Relaxed structures: CoSi2

In CoSi2, one Si atom in 16 was replaced by Ge or As. All runs used one cell of 24 atoms, in which the atoms and the lattice relaxed.

Ge substituting for Si in CoSi2 (Fm-3m), 1 in 16, relaxed in PBEsol (VASP):
{"group": "F-43m", "cell": {"a": 10.658}, "sites": [["Co", "16e", 0.1252, 0.1252, 0.6252], ["Co", "16e", 0.1265, 0.1265, 0.1265], ["Ge", "4a", 0, 0, 0], ["Si", "4b", 0, 0, 0.5], ["Si", "4c", 0.25, 0.25, 0.25], ["Si", "4d", 0.25, 0.25, 0.75], ["Si", "24f", 0, 0, 0.2522], ["Si", "24g", 0.0001, 0.25, 0.75]]}

As substituting for Si in CoSi2 (Fm-3m), 1 in 16, relaxed in PBEsol (VASP):
{"group": "F-43m", "cell": {"a": 10.659}, "sites": [["As", "4a", 0, 0, 0], ["Co", "16e", 0.1253, 0.1253, 0.1253], ["Co", "16e", 0.1253, 0.1253, 0.6253], ["Si", "4b", 0, 0, 0.5], ["Si", "4c", 0.25, 0.25, 0.25], ["Si", "4d", 0.25, 0.25, 0.75], ["Si", "24f", 0, 0, 0.2546], ["Si", "24g", 0.0001, 0.25, 0.75]]}

As substituting for Si in CoSi2 (Fm-3m), 1 in 16, relaxed in r2SCAN (VASP):
{"group": "F-43m", "cell": {"a": 10.66}, "sites": [["As", "4a", 0, 0, 0], ["Co", "16e", 0.1252, 0.1252, 0.1252], ["Co", "16e", 0.1253, 0.1253, 0.6253], ["Si", "4b", 0, 0, 0.5], ["Si", "4c", 0.25, 0.25, 0.25], ["Si", "4d", 0.25, 0.25, 0.75], ["Si", "24f", 0, 0, 0.2548], ["Si", "24g", 0.0001, 0.25, 0.75]]}
